Relaxed structures: MoNi4Pd2Zn

In MoNi4Pd2Zn, every Mo atom was replaced by Nb, W or Re. Each began in the structure of MoNi4Pd2Zn, and the atoms and the lattice relaxed within its symmetry.

NbNi4Pd2Zn (P-4m2), relaxed in PBEsol (VASP):
{"group": "P-4m2", "cell": {"a": 3.69, "c": 7.339}, "sites": [["Nb", "1a", 0, 0, 0], ["Ni", "1b", 0.5, 0.5, 0], ["Ni", "1c", 0.5, 0.5, 0.5], ["Ni", "2g", 0, 0.5, 0.2494], ["Pd", "2g", 0, 0.5, 0.7444], ["Zn", "1d", 0, 0, 0.5]]}

WNi4Pd2Zn (P-4m2), relaxed in PBEsol (VASP):
{"group": "P-4m2", "cell": {"a": 3.659, "c": 7.362}, "sites": [["Ni", "1b", 0.5, 0.5, 0], ["Ni", "1c", 0.5, 0.5, 0.5], ["Ni", "2g", 0, 0.5, 0.2411], ["Pd", "2g", 0, 0.5, 0.7479], ["W", "1a", 0, 0, 0], ["Zn", "1d", 0, 0, 0.5]]}

ReNi4Pd2Zn (P-4m2), relaxed in PBEsol (VASP):
{"group": "P-4m2", "cell": {"a": 3.638, "c": 7.386}, "sites": [["Ni", "1b", 0.5, 0.5, 0], ["Ni", "1c", 0.5, 0.5, 0.5], ["Ni", "2g", 0, 0.5, 0.2396], ["Pd", "2g", 0, 0.5, 0.7481], ["Re", "1a", 0, 0, 0], ["Zn", "1d", 0, 0, 0.5]]}
